Relaxed structures: CoCu

The crystal structure of CoCu at 10 GPa was changed from P-3m1 to P4/nmm, CuPt type or CsCl type. The composition was held, and the atoms and the lattice relaxed at 10 GPa within each structure's symmetry.

CoCu (P-3m1), at 10 GPa, spin-polarized, relaxed in r2SCAN (VASP):
{"group": "P-3m1", "cell": {"a": 2.457, "c": 12.16}, "sites": [["Co", "1a", 0, 0, 0], ["Co", "2d", "1/3", "2/3", 0.162], ["Cu", "1b", 0, 0, 0.5], ["Cu", "2d", "1/3", "2/3", 0.6686]]}

CoCu (P4/nmm), at 10 GPa, spin-polarized, relaxed in r2SCAN (VASP):
{"group": "P4/nmm", "origin": 2, "cell": {"a": 2.474, "c": 6.981}, "sites": [["Co", "2c", 0.25, 0.25, 0.8826], ["Cu", "2c", 0.25, 0.25, 0.3736]]}

CoCu (P4/nmm), at 10 GPa, spin-polarized, relaxed in PBEsol (VASP):
{"group": "P4/nmm", "origin": 2, "cell": {"a": 2.461, "c": 6.853}, "sites": [["Co", "2c", 0.25, 0.25, 0.8855], ["Cu", "2c", 0.25, 0.25, 0.3712]]}

CoCu (R-3m), at 10 GPa, spin-polarized, relaxed in r2SCAN (VASP):
{"group": "R-3m", "cell": {"a": 2.437, "c": 12.48}, "sites": [["Co", "3a", 0, 0, 0], ["Cu", "3b", 0, 0, 0.5]]}

CoCu (Pm-3m), at 10 GPa, spin-polarized, relaxed in r2SCAN (VASP):
{"group": "Pm-3m", "cell": {"a": 2.77}, "sites": [["Co", "1a", 0, 0, 0], ["Cu", "1b", 0.5, 0.5, 0.5]]}
